Relaxed structures from a DFT study of interstitial Li in Sc2O3 (Ia-3)

They can include metastable forms and reference structures, such as a clean host or a free molecule. Learned potentials proposed many of the starting structures, and made any amorphous part.

A periodic cell (LiO48Sc32, charge +1), relaxed in r2SCAN:
81
Lattice="0 0 -9.8336 0 9.8336 0 9.8336 0 0" pbc="T T T"
Sc 7.302 6.946 -9.776
Sc 0.159 0.151 -9.696
O 8.487 8.551 -9.003
O 3.533 1.275 -8.93
O 6.308 3.607 -8.918
O 1.381 6.202 -8.929
O 0.927 3.52 -8.566
O 3.998 8.422 -8.575
O 6.215 0.912 -8.472
O 8.89 1.417 -8.524
O 3.625 3.965 -8.453
O 5.822 6.268 -8.536
O 8.53 5.841 -8.448
O 1.327 8.882 -8.426
Sc 4.919 2.445 -7.754
Sc 0 7.363 -7.759
Sc 2.103 4.909 -7.4
Sc 7.012 4.886 -7.377
Sc 2.84 9.825 -7.385
Sc 7.726 9.818 -7.392
Sc 0.007 2.461 -7.013
Sc 4.915 7.364 -7.032
O 1.288 0.914 -6.322
O 8.544 3.966 -6.327
O 3.629 5.842 -6.331
O 6.212 8.883 -6.333
O 3.976 1.388 -6.229
O 5.852 3.512 -6.228
O 0.938 6.3 -6.238
O 8.887 8.422 -6.227
O 8.435 1.268 -5.855
O 1.401 3.614 -5.879
O 6.316 6.198 -5.86
O 3.529 8.531 -5.88
Sc 0.005 4.888 -4.956
Sc 2.48 7.001 -4.959
Sc 4.901 9.828 -4.955
Sc 2.457 2.091 -4.935
Sc 7.374 2.813 -4.942
Sc 4.918 4.907 -4.938
Sc 7.375 7.71 -4.928
Sc 0 9.82 -4.928
O 6.277 1.313 -4.035
O 3.523 3.617 -4.003
O 8.469 6.184 -4.011
O 1.405 8.518 -4.006
O 5.841 8.458 -3.654
O 0.924 1.369 -3.64
O 8.898 3.507 -3.646
O 1.325 5.807 -3.578
O 3.997 6.303 -3.646
O 3.616 0.929 -3.545
O 6.209 3.981 -3.541
O 8.546 8.85 -3.443
Sc 0.086 7.285 -2.904
Sc 4.896 2.469 -2.842
Sc 6.947 0.07 -2.557
Sc 2.826 4.902 -2.479
Sc 7.723 4.913 -2.482
Sc 2.097 9.821 -2.481
Sc 9.828 2.448 -2.126
Sc 4.927 7.361 -2.131
O 8.562 0.842 -1.361
O 1.279 3.984 -1.421
O 6.196 5.828 -1.392
O 3.628 8.879 -1.415
O 5.851 1.395 -1.325
O 3.976 3.516 -1.311
O 8.868 6.385 -1.308
O 0.856 8.478 -1.296
Li 8.605 8.593 -1.257
O 1.43 1.318 -0.963
O 8.438 3.613 -0.969
O 3.518 6.201 -0.959
O 6.401 8.531 -0.992
Sc 7.372 2.083 -0.02
Sc 2.473 2.83 -0.016
Sc 4.901 4.89 -0.019
Sc 9.831 4.915 -0.026
Sc 2.459 7.717 -0.027
Sc 4.925 9.819 -0.024

A periodic cell (LiO48Sc32, charge -1), relaxed in r2SCAN:
81
Lattice="0 0 -9.8336 0 9.8336 0 9.8336 0 0" pbc="T T T"
Sc 2.425 2.819 -9.806
Sc 4.882 4.926 -9.793
Sc 7.348 7.02 -9.814
Sc 7.383 2.113 -9.707
O 3.51 1.305 -8.894
O 1.362 6.214 -8.923
O 8.43 8.549 -8.906
O 6.286 3.623 -8.849
O 0.891 3.541 -8.556
O 3.968 8.468 -8.555
O 8.903 1.362 -8.526
O 8.52 5.86 -8.451
O 5.818 6.325 -8.525
O 1.277 8.909 -8.465
O 6.186 0.939 -8.407
O 3.593 3.969 -8.414
Sc 4.892 2.481 -7.695
Sc 9.818 7.383 -7.725
Sc 2.783 0.014 -7.382
Sc 2.095 4.948 -7.38
Sc 7.001 4.938 -7.367
Sc 7.713 9.784 -7.339
Sc 9.829 2.459 -7.03
Sc 4.89 7.39 -7.021
O 1.264 0.942 -6.306
O 8.54 3.969 -6.33
O 3.617 5.885 -6.298
O 6.181 8.899 -6.285
O 3.939 1.43 -6.209
O 5.836 3.556 -6.178
O 0.929 6.298 -6.222
O 8.908 8.455 -6.214
O 8.411 1.291 -5.866
O 1.396 3.624 -5.887
O 6.301 6.222 -5.928
O 3.492 8.581 -5.866
Sc 7.341 2.817 -4.983
Sc 4.909 0.046 -4.939
Sc 2.437 2.134 -4.924
Sc 0.015 4.891 -4.917
Sc 2.439 7.034 -4.934
Sc 9.785 9.821 -4.921
Sc 5.007 5.039 -4.783
Sc 7.227 7.651 -4.756
O 8.596 6.253 -4.12
O 1.369 8.559 -3.99
O 6.331 1.324 -3.935
O 3.488 3.656 -3.949
O 0.921 1.416 -3.634
O 8.804 3.508 -3.613
O 3.871 6.348 -3.617
O 5.719 8.61 -3.602
O 3.589 0.959 -3.547
O 1.278 5.84 -3.524
O 8.506 8.901 -3.505
O 6.191 3.875 -3.427
Sc 4.792 2.461 -2.805
Sc 0.004 7.387 -2.839
Sc 7.59 5.217 -2.626
Sc 2.103 9.83 -2.465
Sc 2.782 4.95 -2.444
Sc 6.991 9.792 -2.443
Li 7.347 2.618 -2.346
Sc 5.048 7.267 -2.189
Sc 0.052 2.495 -2.111
O 8.522 1.004 -1.43
O 1.263 4 -1.381
O 3.61 8.95 -1.384
O 5.917 1.488 -1.29
O 3.926 3.518 -1.26
O 8.861 6.349 -1.323
O 0.927 8.455 -1.303
O 6.199 5.776 -1.233
O 8.366 3.603 -0.967
O 1.379 1.299 -0.94
O 3.526 6.213 -0.934
O 6.293 8.548 -0.919
Sc 4.891 0.008 -0.017
Sc 9.755 4.918 -0.039
Sc 2.468 7.736 -0.029
Sc 9.811 9.829 -0.022

A periodic cell (LiO96Sc64, charge -2, atomic moments summing to 0.8 μB), relaxed in r2SCAN:
161
Lattice="-9.8336 -9.8336 0 -9.8336 0 -9.8336 0 -9.8336 -9.8336" pbc="T T T"
O -11.196 -11.142 -18.736
O -13.827 -13.367 -18.374
O -16.036 -15.692 -18.26
Sc -12.651 -14.767 -17.207
Sc -11.848 -9.853 -17.218
Sc -14.762 -12.388 -16.824
Sc -9.821 -7.379 -16.839
O -13.449 -10.8 -16.154
O -16.047 -13.857 -16.137
O -8.537 -8.909 -16.137
O -15.681 -18.272 -16.03
O -13.825 -16.157 -16.028
O -10.742 -11.245 -16.029
O -18.262 -16.053 -15.674
O -13.353 -13.48 -15.676
O -11.207 -8.561 -15.678
Sc -12.294 -16.86 -14.742
Sc -14.752 -14.77 -14.734
Sc -9.859 -14.74 -14.735
Sc -17.228 -12.673 -14.743
Sc -12.27 -11.948 -14.748
Sc -9.821 -9.841 -14.738
Sc -7.372 -7.743 -14.747
Sc -9.839 -4.934 -14.741
Sc -14.787 -9.908 -14.625
O -13.351 -18.39 -13.816
O -16.15 -16.045 -13.823
O -11.255 -13.455 -13.782
O -8.435 -11.12 -13.797
O -13.353 -8.586 -13.791
O -15.687 -13.358 -13.468
O -8.895 -8.442 -13.454
O -10.764 -6.321 -13.451
O -10.801 -16.147 -13.439
O -13.776 -11.279 -13.442
O -13.469 -15.691 -13.348
O -18.39 -13.826 -13.346
O -8.56 -13.809 -13.332
O -11.108 -10.77 -13.347
O -6.202 -8.909 -13.345
Sc -14.753 -17.21 -12.665
Sc -9.828 -12.301 -12.629
Sc -16.857 -14.752 -12.294
Sc -11.934 -14.758 -12.277
Sc -12.629 -9.846 -12.274
Sc -7.736 -9.837 -12.289
Sc -2.79 -9.842 -12.303
Sc -11.951 -4.933 -12.292
Sc -4.91 -12.317 -11.96
Sc -9.826 -17.223 -11.948
Sc -14.751 -12.298 -11.928
Sc -9.835 -7.374 -11.927
O -13.445 -13.793 -11.25
O -11.12 -18.737 -11.215
O -8.546 -15.694 -11.214
O -16.028 -10.76 -11.236
O -6.203 -10.78 -11.233
O -11.113 -8.906 -11.22
O -5.854 -6.323 -11.164
O -8.551 -5.855 -11.227
O -10.759 -13.36 -11.106
O -18.726 -11.231 -11.125
O -8.879 -11.246 -11.103
O -13.803 -8.447 -11.105
O -3.961 -8.416 -11.142
O -10.781 -3.526 -11.113
O -16.141 -13.455 -10.804
O -13.347 -11.123 -10.755
O -3.52 -11.115 -10.789
O -8.442 -8.554 -10.767
O -11.232 -6.216 -10.763
O -11.227 -16.039 -10.743
O -6.298 -13.457 -10.747
Sc -14.727 -14.753 -9.871
Sc -4.929 -9.772 -9.928
Sc -7.371 -16.86 -9.826
Sc -9.825 -14.758 -9.83
Sc -12.285 -12.648 -9.824
Sc -17.21 -11.958 -9.828
Sc -7.347 -11.934 -9.825
Sc -19.65 -9.846 -9.842
Sc -14.752 -9.842 -9.829
Sc -9.834 -9.838 -9.833
Sc -12.288 -7.739 -9.82
Sc -2.468 -7.73 -9.8
Sc -7.386 -7.002 -9.841
Sc -14.748 -4.931 -9.83
Sc -9.817 -4.912 -9.804
Sc -12.292 -2.809 -9.83
O -8.415 -13.465 -8.889
O -11.221 -11.126 -8.892
O -16.144 -8.549 -8.89
O -6.319 -8.513 -8.88
O -13.352 -6.216 -8.889
O -3.552 -6.209 -8.886
O -8.451 -3.626 -8.921
O -13.796 -13.355 -8.559
O -6.251 -5.718 -8.609
O -8.895 -16.156 -8.539
O -15.682 -11.23 -8.548
O -5.76 -11.131 -8.487
O -3.577 -8.982 -8.478
O -10.768 -8.457 -8.538
O -0.911 -8.445 -8.537
O -8.908 -6.332 -8.519
O -11.106 -13.822 -8.431
O -8.541 -10.797 -8.448
O -13.462 -8.904 -8.426
O -11.131 -3.987 -8.43
O -8.533 -0.941 -8.433
Sc -9.837 -12.31 -7.724
Sc -14.751 -7.384 -7.722
Sc -9.79 -2.503 -7.729
Sc -5.126 -7.169 -7.622
Sc -7.739 -14.775 -7.372
Sc -16.847 -9.842 -7.371
Sc -11.932 -9.843 -7.363
Sc -7.107 -9.841 -7.371
Li -4.658 -9.812 -7.377
Sc -2.795 -4.927 -7.37
Sc -7.654 -5.065 -7.248
Sc -9.85 -7.371 -6.994
Sc -4.907 -2.464 -7.024
O -13.456 -10.771 -6.306
O -8.535 -8.889 -6.306
O -5.674 -8.67 -6.266
O -11.159 -5.854 -6.305
O -1.259 -5.861 -6.306
O -6.21 -3.892 -6.323
O -8.905 -13.378 -6.204
O -10.762 -11.237 -6.205
O -3.885 -6.339 -6.202
O -8.898 -3.545 -6.182
O -6.33 -11.18 -5.856
O -3.519 -3.645 -5.877
O -11.232 -8.553 -5.846
O -6.313 -1.267 -5.842
O -8.589 -6.235 -5.738
Sc -7.234 -7.638 -5.074
Sc -5.02 -5.027 -5.015
Sc -12.297 -11.966 -4.929
Sc -9.817 -9.819 -4.887
Sc -2.456 -7.045 -4.902
Sc -7.374 -2.807 -4.913
Sc -4.912 -0.012 -4.918
O -8.435 -11.137 -3.975
O -1.397 -3.645 -3.975
O -6.33 -6.22 -3.877
O -8.924 -8.462 -3.61
O -5.878 -3.532 -3.627
O -3.974 -1.407 -3.638
O -11.118 -10.791 -3.518
O -6.202 -8.895 -3.526
O -3.631 -5.893 -3.513
Sc -9.838 -12.302 -2.8
Sc -4.91 -7.376 -2.785
Sc -7.737 -9.815 -2.474
Sc -7.025 -4.912 -2.446
O -3.631 -3.987 -1.389
O -5.843 -6.318 -1.253
O -8.429 -8.549 -0.927

A periodic cell (LiO48Sc32, charge +1), relaxed in HSE06:
81
Lattice="0 0 -9.8336 0 9.8336 0 9.8336 0 0" pbc="T T T"
O 3.523 1.284 -8.907
O 6.293 3.611 -8.903
O 1.369 6.201 -8.902
O 8.424 8.519 -8.895
O 0.913 3.53 -8.55
O 6.192 0.949 -8.464
O 8.963 1.285 -8.499
O 3.602 3.968 -8.457
O 8.516 5.822 -8.464
O 5.833 6.29 -8.549
O 3.973 8.441 -8.549
O 1.275 8.891 -8.442
Sc 9.794 7.275 -7.756
Sc 4.895 2.47 -7.742
Sc 2.097 4.909 -7.381
Sc 6.989 4.911 -7.383
Li 0.198 9.826 -7.386
Sc 2.874 9.826 -7.384
Sc 7.606 9.827 -7.381
Sc 9.798 2.546 -7.013
Sc 4.898 7.348 -7.024
O 1.272 0.928 -6.325
O 8.516 3.994 -6.302
O 3.604 5.851 -6.312
O 8.961 8.537 -6.267
O 6.191 8.873 -6.301
O 3.97 1.377 -6.217
O 5.832 3.528 -6.22
O 0.911 6.291 -6.218
O 8.416 1.299 -5.875
O 1.369 3.617 -5.862
O 6.294 6.209 -5.862
O 3.523 8.533 -5.861
Sc 2.455 2.104 -4.925
Sc 7.343 2.813 -4.921
Sc 4.899 4.916 -4.918
Sc 9.818 4.916 -4.908
Sc 2.436 7.024 -4.926
Sc 7.366 7.722 -4.924
Sc 4.895 9.823 -4.905
Sc 9.79 0.034 -4.816
O 6.287 1.282 -3.983
O 3.513 3.617 -3.988
O 8.431 6.21 -3.99
O 1.364 8.55 -3.979
O 0.936 1.404 -3.628
O 8.872 3.522 -3.632
O 3.952 6.302 -3.633
O 5.854 8.429 -3.639
O 3.616 0.934 -3.536
O 6.187 3.974 -3.534
O 1.275 5.854 -3.536
O 8.52 8.886 -3.528
Sc 4.903 2.461 -2.816
Sc 9.823 7.35 -2.82
Sc 2.795 4.908 -2.467
Sc 7.705 4.91 -2.467
Sc 2.112 9.828 -2.468
Sc 6.986 9.827 -2.465
Sc 9.823 2.471 -2.113
Sc 4.903 7.359 -2.118
O 8.52 0.935 -1.405
O 1.274 3.967 -1.396
O 6.188 5.848 -1.397
O 3.614 8.886 -1.396
O 5.853 1.391 -1.294
O 3.952 3.517 -1.3
O 8.873 6.297 -1.303
O 0.94 8.416 -1.306
O 1.362 1.269 -0.957
O 6.288 8.536 -0.95
O 8.43 3.61 -0.943
O 3.513 6.201 -0.946
Sc 9.786 9.783 -0.117
Sc 7.364 2.096 -0.008
Sc 2.435 2.792 -0.009
Sc 4.899 4.902 -0.016
Sc 9.816 4.904 -0.026
Sc 7.346 7.01 -0.01
Sc 2.456 7.715 -0.007
Sc 4.898 9.829 -0.027

A periodic cell (LiO48Sc32, net moment 1 μB), relaxed in HSE06:
81
Lattice="0 0 -9.8336 0 9.8336 0 9.8336 0 0" pbc="T T T"
Sc 4.901 0.01 -9.829
Sc 7.382 2.116 -9.831
Sc 0.01 4.901 -9.829
Sc 2.464 7.743 -9.828
O 3.442 1.296 -8.86
O 6.314 3.632 -8.894
O 1.403 6.202 -8.878
O 8.384 8.498 -8.823
Li 1.125 1.122 -8.716
O 8.953 1.347 -8.568
O 0.98 3.441 -8.543
O 3.642 3.994 -8.469
O 5.868 6.311 -8.547
O 3.979 8.445 -8.518
O 1.272 8.952 -8.492
O 6.202 0.961 -8.437
O 8.565 5.842 -8.45
Sc 4.915 2.469 -7.722
Sc 0.009 7.381 -7.723
Sc 7.743 0.012 -7.376
Sc 2.118 4.914 -7.37
Sc 7.022 4.937 -7.39
Sc 2.875 9.77 -7.309
Sc 9.771 2.53 -6.966
Sc 4.943 7.361 -7.02
O 1.297 0.979 -6.398
O 8.523 4.014 -6.281
O 3.628 5.848 -6.307
O 6.221 8.901 -6.301
O 3.994 1.37 -6.198
O 5.849 3.533 -6.212
O 0.945 6.314 -6.207
O 8.917 8.46 -6.218
O 8.447 1.32 -5.861
O 6.31 6.213 -5.863
O 1.371 3.641 -5.845
O 3.559 8.523 -5.825
Sc 0.011 0.01 -4.939
Sc 4.949 0.001 -4.891
Sc 2.469 2.117 -4.925
Sc 7.362 2.819 -4.898
Sc 0.002 4.948 -4.891
Sc 4.923 4.923 -4.917
Sc 2.45 7.021 -4.902
Sc 7.385 7.743 -4.93
O 6.311 1.292 -3.972
O 3.533 3.627 -3.991
O 8.432 6.224 -3.97
O 1.39 8.564 -3.997
O 0.962 1.403 -3.637
O 8.902 3.538 -3.619
O 3.977 6.309 -3.626
O 5.87 8.431 -3.615
O 8.543 8.942 -3.614
O 3.633 0.945 -3.526
O 6.213 3.976 -3.53
O 1.293 5.867 -3.529
Sc 4.938 2.449 -2.818
Sc 9.773 7.419 -2.801
Sc 2.117 0.008 -2.459
Sc 2.82 4.941 -2.478
Sc 7.744 4.909 -2.455
Sc 7.039 9.772 -2.419
Sc 0.012 2.463 -2.096
Sc 4.909 7.385 -2.096
O 8.498 1.017 -1.455
O 1.321 3.978 -1.393
O 6.225 5.869 -1.408
O 3.622 8.916 -1.379
O 5.843 1.389 -1.275
O 4.016 3.558 -1.316
O 8.943 6.225 -1.298
O 1.017 8.384 -1.342
O 1.348 1.271 -0.887
O 8.46 3.621 -0.923
O 3.539 6.22 -0.938
O 6.226 8.542 -0.896
Sc 9.581 9.58 -0.259
Sc 2.531 2.874 -0.069
Sc 7.42 7.038 -0.067
Sc 4.949 4.948 -0.004

A periodic cell (LiO48Sc32, charge -1), relaxed in HSE06:
81
Lattice="0 0 -9.8336 0 9.8336 0 9.8336 0 0" pbc="T T T"
Sc 4.885 0.017 -9.83
Sc 0.01 4.885 -9.821
Sc 2.46 7.743 -9.823
O 3.436 1.301 -8.851
O 6.318 3.634 -8.895
O 1.411 6.196 -8.873
Li 1.093 1.088 -8.751
O 8.384 8.505 -8.8
O 8.941 1.357 -8.567
O 0.989 3.435 -8.538
O 3.646 3.996 -8.465
O 8.573 5.849 -8.46
O 5.843 6.304 -8.533
O 3.968 8.452 -8.509
O 1.273 8.941 -8.483
O 6.196 0.966 -8.429
Sc 4.918 2.474 -7.719
Sc 0.006 7.381 -7.726
Sc 7.744 0.016 -7.38
Sc 2.121 4.918 -7.365
Sc 7.025 4.958 -7.408
Sc 2.872 9.772 -7.303
Sc 9.774 2.537 -6.968
Sc 4.938 7.36 -7.022
O 1.302 0.988 -6.403
O 8.527 4.025 -6.287
O 3.622 5.848 -6.298
O 6.218 8.904 -6.3
O 3.997 1.374 -6.194
O 5.849 3.542 -6.217
O 0.944 6.318 -6.205
O 8.922 8.46 -6.232
O 8.454 1.33 -5.872
O 6.307 6.216 -5.864
O 1.375 3.645 -5.843
O 3.553 8.527 -5.814
Sc 0.018 0.009 -4.954
Sc 4.962 0.005 -4.874
Sc 2.474 2.12 -4.921
Sc 7.361 2.817 -4.902
Sc 4.926 4.925 -4.914
Sc 0.006 4.965 -4.878
Sc 2.432 7.024 -4.881
Sc 7.384 7.753 -4.938
O 6.304 1.306 -3.997
O 3.542 3.622 -3.991
O 8.419 6.235 -3.97
O 1.379 8.573 -3.99
O 8.525 8.991 -3.694
O 0.966 1.411 -3.643
O 8.905 3.538 -3.622
O 3.975 6.305 -3.623
O 5.87 8.419 -3.604
O 3.635 0.944 -3.522
O 6.217 3.975 -3.534
O 1.307 5.842 -3.535
Sc 4.959 2.431 -2.814
Sc 9.671 7.488 -2.744
Sc 2.114 0.006 -2.458
Sc 2.818 4.937 -2.479
Sc 7.754 4.901 -2.456
Sc 7.096 9.67 -2.351
Sc 0.017 2.46 -2.095
Sc 4.902 7.383 -2.086
O 8.506 1.04 -1.456
O 1.331 3.967 -1.386
O 6.236 5.869 -1.421
O 3.608 8.922 -1.38
O 5.849 1.379 -1.266
O 4.026 3.553 -1.312
O 8.992 6.145 -1.315
O 1.04 8.383 -1.334
O 1.358 1.272 -0.898
O 8.46 3.608 -0.918
O 3.54 6.217 -0.935
O 6.146 8.524 -0.847
Sc 9.541 9.54 -0.299
Sc 7.489 7.095 -0.169
Sc 2.537 2.871 -0.066
Sc 7.382 2.114 0
Sc 4.966 4.961 0

A periodic cell (LiO48Sc32, charge -2, net moment 1 μB), relaxed in HSE06:
81
Lattice="0 0 -9.8336 0 9.8336 0 9.8336 0 0" pbc="T T T"
Sc 4.865 0.02 -9.809
Sc 7.377 2.115 -9.832
Sc 0.002 4.9 -9.809
Sc 4.965 4.966 -9.831
O 3.413 1.306 -8.863
O 6.31 3.631 -8.895
O 1.424 6.21 -8.873
O 8.397 8.517 -8.796
Li 1.186 1.089 -8.746
O 8.937 1.366 -8.574
O 1.254 8.998 -8.592
O 0.988 3.445 -8.544
O 3.642 3.996 -8.47
O 8.572 5.842 -8.46
O 5.846 6.303 -8.531
O 3.95 8.435 -8.488
O 6.186 0.965 -8.423
Sc 4.886 2.452 -7.714
Sc 0.095 7.451 -7.686
Sc 7.738 0.014 -7.38
Sc 2.105 4.908 -7.366
Sc 7.032 4.956 -7.413
Sc 2.798 9.653 -7.222
Sc 9.765 2.526 -6.977
Sc 4.949 7.359 -7.008
O 1.29 1.028 -6.422
O 8.513 4.009 -6.282
O 3.608 5.849 -6.315
O 6.233 8.909 -6.299
O 3.983 1.352 -6.185
O 5.832 3.532 -6.217
O 0.879 6.217 -6.214
O 8.882 8.447 -6.23
O 8.45 1.32 -5.881
O 6.306 6.211 -5.861
O 1.374 3.63 -5.838
O 3.668 8.506 -5.736
Sc 2.372 7.071 -4.974
Sc 0.071 9.79 -5.008
Sc 4.98 0.013 -4.872
Sc 2.474 2.122 -4.926
Sc 7.358 2.809 -4.906
Sc 0.003 4.944 -4.871
Sc 4.911 4.936 -4.913
Sc 7.39 7.754 -4.931
O 6.321 1.313 -3.976
O 3.538 3.627 -3.994
O 8.412 6.228 -3.962
O 1.387 8.576 -3.95
O 0.975 1.41 -3.653
O 8.541 8.989 -3.699
O 8.889 3.524 -3.615
O 1.299 5.851 -3.55
O 3.983 6.31 -3.628
O 5.889 8.424 -3.589
O 3.646 0.953 -3.511
O 6.212 3.982 -3.534
Sc 4.96 2.435 -2.81
Sc 9.67 7.493 -2.742
Sc 2.116 0.011 -2.462
Sc 7.75 4.903 -2.452
Sc 2.812 4.962 -2.502
Sc 7.11 9.662 -2.343
Sc 0.019 2.459 -2.102
Sc 4.904 7.385 -2.092
O 8.507 1.046 -1.454
O 1.327 3.979 -1.396
O 6.239 5.871 -1.415
O 3.611 8.925 -1.376
O 5.842 1.381 -1.256
O 4.029 3.565 -1.319
O 8.994 6.147 -1.314
O 1.039 8.386 -1.345
O 1.359 1.287 -0.915
O 8.457 3.611 -0.914
O 3.542 6.222 -0.942
O 6.142 8.527 -0.829
Sc 9.558 9.555 -0.288
Sc 7.503 7.103 -0.154
Sc 2.541 2.883 -0.078
Sc 2.457 7.751 -0.003

A periodic cell (LiO48Sc32, charge -3), relaxed in HSE06:
81
Lattice="0 0 -9.8336 0 9.8336 0 9.8336 0 0" pbc="T T T"
Sc 4.86 0.024 -9.799
Sc 9.829 4.91 -9.799
Sc 4.965 4.97 -9.83
Sc 2.459 7.757 -9.832
O 3.433 1.334 -8.899
O 6.301 3.626 -8.899
O 1.423 6.22 -8.874
O 8.413 8.523 -8.794
Li 1.214 1.11 -8.743
O 8.937 1.372 -8.58
O 1.268 9.043 -8.637
O 0.988 3.447 -8.546
O 3.639 4.005 -8.474
O 8.541 5.803 -8.484
O 5.835 6.303 -8.527
O 3.949 8.44 -8.477
O 6.185 0.966 -8.422
Sc 4.87 2.443 -7.715
Sc 0.186 7.522 -7.622
Sc 7.731 0.008 -7.377
Sc 2.091 4.908 -7.366
Sc 7.027 4.955 -7.415
Sc 2.737 9.58 -7.174
Sc 9.757 2.522 -6.976
Sc 4.94 7.36 -6.998
O 1.293 1.065 -6.442
O 8.501 4 -6.277
O 3.593 5.847 -6.316
O 6.226 8.914 -6.3
O 3.979 1.346 -6.181
O 5.823 3.524 -6.216
O 0.829 6.154 -6.232
O 8.825 8.43 -6.233
O 8.447 1.311 -5.895
O 6.298 6.21 -5.859
O 1.372 3.624 -5.832
O 3.71 8.493 -5.698
Sc 2.302 7.129 -5.061
Sc 0.135 9.72 -5.071
Sc 4.983 0.018 -4.875
Sc 2.472 2.123 -4.931
Sc 7.358 2.8 -4.912
Sc 0.001 4.931 -4.863
Sc 4.899 4.944 -4.91
Sc 7.385 7.754 -4.925
O 6.328 1.314 -3.971
O 3.535 3.627 -3.995
O 8.404 6.22 -3.956
O 1.397 8.573 -3.894
O 0.991 1.41 -3.658
O 8.554 8.975 -3.705
O 8.881 3.511 -3.613
O 1.293 5.854 -3.563
O 4.019 6.295 -3.609
O 5.895 8.431 -3.578
O 3.653 0.957 -3.504
O 6.211 3.98 -3.534
Sc 4.964 2.437 -2.81
Sc 9.671 7.497 -2.735
Sc 2.117 0.015 -2.457
Sc 7.749 4.9 -2.451
Sc 2.811 4.983 -2.521
Sc 7.127 9.652 -2.344
Sc 0.026 2.455 -2.11
Sc 4.907 7.383 -2.09
O 8.512 1.046 -1.455
O 1.327 3.985 -1.407
O 6.246 5.87 -1.406
O 3.616 8.928 -1.371
O 5.845 1.383 -1.256
O 4.035 3.576 -1.326
O 8.997 6.144 -1.315
O 1.04 8.383 -1.334
O 1.359 1.299 -0.918
O 8.456 3.607 -0.917
O 3.542 6.227 -0.939
O 6.149 8.53 -0.819
Sc 9.567 9.56 -0.279
Sc 2.545 2.899 -0.088
Sc 7.519 7.105 -0.14
Sc 7.378 2.114 0

A periodic cell (LiO48Sc32, net moment 1 μB), relaxed in HSE06:
81
Lattice="0 0 -9.8336 0 9.8336 0 9.8336 0 0" pbc="T T T"
Sc 2.458 7.71 -9.832
O 3.509 1.287 -8.893
O 6.293 3.616 -8.901
O 1.38 6.183 -8.891
O 8.4 8.52 -8.822
O 5.835 6.3 -8.552
O 6.173 0.957 -8.453
O 8.927 1.295 -8.516
O 0.923 3.515 -8.543
O 3.607 3.969 -8.457
O 8.527 5.827 -8.468
O 3.969 8.447 -8.538
O 1.272 8.856 -8.442
Sc 4.892 2.475 -7.735
Sc 9.805 7.277 -7.742
Li 0.2 0.015 -7.461
Sc 7.602 0.004 -7.379
Sc 2.104 4.904 -7.378
Sc 6.988 4.929 -7.398
Sc 2.865 9.816 -7.38
Sc 9.783 2.549 -7.019
Sc 4.898 7.347 -7.028
O 1.266 0.935 -6.36
O 8.514 4.009 -6.303
O 3.602 5.851 -6.303
O 8.973 8.542 -6.274
O 6.185 8.875 -6.296
O 3.972 1.373 -6.212
O 5.833 3.533 -6.217
O 0.913 6.289 -6.208
O 8.42 1.314 -5.883
O 1.364 3.622 -5.86
O 6.29 6.21 -5.866
O 3.522 8.533 -5.849
Sc 9.801 0.042 -4.852
Sc 2.458 2.111 -4.931
Sc 7.345 2.807 -4.916
Sc 4.898 4.917 -4.915
Sc 9.818 4.933 -4.887
Sc 2.42 7.027 -4.903
Sc 7.369 7.735 -4.934
Sc 4.912 9.823 -4.885
O 6.296 1.279 -3.981
O 3.515 3.615 -3.987
O 8.412 6.222 -3.982
O 1.356 8.561 -3.98
O 0.949 1.417 -3.65
O 8.875 3.528 -3.632
O 3.949 6.299 -3.629
O 5.861 8.411 -3.625
O 8.511 8.926 -3.62
O 3.62 0.936 -3.536
O 6.188 3.969 -3.534
O 1.27 5.856 -3.523
Sc 4.919 2.442 -2.811
Sc 9.75 7.421 -2.777
Sc 2.79 4.91 -2.464
Sc 7.716 4.901 -2.46
Sc 2.118 9.828 -2.464
Sc 7.035 9.756 -2.403
Sc 9.83 2.464 -2.114
Sc 4.894 7.362 -2.105
O 8.508 1.012 -1.436
O 1.285 3.958 -1.39
O 6.2 5.854 -1.41
O 3.616 8.894 -1.396
O 5.853 1.381 -1.284
O 3.961 3.512 -1.297
O 8.914 6.217 -1.307
O 1.016 8.385 -1.313
O 1.36 1.258 -0.982
O 8.431 3.61 -0.932
O 3.518 6.196 -0.942
O 6.211 8.529 -0.904
Sc 9.683 9.682 -0.21
Sc 7.411 7.054 -0.079
Sc 4.884 0.003 -0.024
Sc 7.372 2.102 -0.003
Sc 2.429 2.775 -0.015
Sc 4.912 4.916 -0.012
Sc 9.824 4.888 -0.02
